Ag5InAsO6 (P312)

The starting structure is that of Ag5Pb2O6 (P-31m), with Pb replaced by equal parts of In and As in one ordered arrangement.

Method
We optimised the atoms and lattice with plane-wave PBEsol in VASP, keeping the symmetry. For comparison we relaxed it with the machine-learned potential SevenNet-0.

Computing times, on virtual CPUs of a shared server
Method | k-points | One run
PBEsol (VASP) | 6×6×5 | 3.8 min on 2 CPUs
SevenNet-0 | n/a | under 1 s on 1 CPU
One run is the wall time to compute the 13-atom cell from scratch, at fixed geometry with those k-points, plus any analysis of its bands, orbitals and charges, which differs between methods.

The density of states is a broadened average over interpolated bands, and can be 20% or more from the value at the Fermi level itself. The k-mesh alone can make changes of about 3% in the density of states, so its trend here is hardly resolved.

Properties
Method | Formation energy (eV/atom) | Volume per atom (Å³) | Bulk modulus (GPa) | Density of states within 0.4 eV of E_F (states/eV per atom)
PBEsol | −0.706 | 13.17 | n/a | 0.14
SevenNet-0 | −0.674 | 13.92 | 114 | n/a

It has no band gap in PBEsol.

Stability
At 0 K, SevenNet-0 finds no imaginary vibration at the zone centre.

Structure
data_Ag5InAsO6
_symmetry_space_group_name_H-M 'P312'
_symmetry_Int_Tables_number 149
_cell_length_a 5.565
_cell_length_b 5.565
_cell_length_c 6.383
_cell_angle_alpha 90
_cell_angle_beta 90
_cell_angle_gamma 120
loop_
_atom_site_label
_atom_site_fract_x
_atom_site_fract_y
_atom_site_fract_z
O1 0.073 0.3702 0.3295
As1 0.3333 0.6667 0.5
Ag1 0.6667 0.3333 0.2113
Ag2 0.1676 0.3353 0
In1 0 0 0.5